Tetragonal TaCoNiSi2 from first principles

TaCoNiSi2 was built from HfCoNiSi2 (I-4m2; itself made from Co2HfSi2 by substitution) by replacing Hf by Ta.

VASP relaxed the cell in PBEsol, with PBE PAW potentials (Si, Co, Ni, Ta_pv), a 450 eV cutoff, Gaussian smearing of 0.1 eV. A copy was also relaxed with the machine-learned potential PET-OMat-S.

Computing times, on virtual CPUs of a shared server
Method | k-points | One run
PBEsol (VASP) | 10×10×10 | not given
r2SCAN (GPAW) | 10×10×10 | 7.1 min on 8 CPUs
PET-OMat-S | n/a | under 1 s on 1 CPU
One run is the wall time to compute the 5-atom cell from scratch, at fixed geometry with those k-points, plus any analysis of its bands, orbitals and charges, which differs between methods.

The density of states is a broadened average over interpolated bands, and can be 20% or more from the value at the Fermi level itself. The properties listed below are for a state with no moment on Co or Ni.

data_TaCoNiSi2
_symmetry_space_group_name_H-M 'I-4m2'
_symmetry_Int_Tables_number 119
_cell_length_a 3.552
_cell_length_b 3.552
_cell_length_c 9.896
_cell_angle_alpha 90
_cell_angle_beta 90
_cell_angle_gamma 90
loop_
_atom_site_label
_atom_site_fract_x
_atom_site_fract_y
_atom_site_fract_z
Si1 0 0 0.3844
Co1 0 0.5 0.25
Ni1 0.5 0 0.25
Ta1 0 0 0

At 0 K, PET-OMat-S finds no imaginary vibration in a supercell of 40 atoms.

Formation energy (eV/atom): PBEsol gives −0.560, PET-OMat-S gives −0.489
Volume per atom (Å³): PBEsol gives 12.49, PET-OMat-S gives 12.82
Bulk modulus (GPa): PET-OMat-S gives 199
Density of states at E_F (states/eV per atom): PBEsol gives 0.64

It has no band gap in PBEsol, and the states at the Fermi level are mainly Co d, Ni d and Ta d.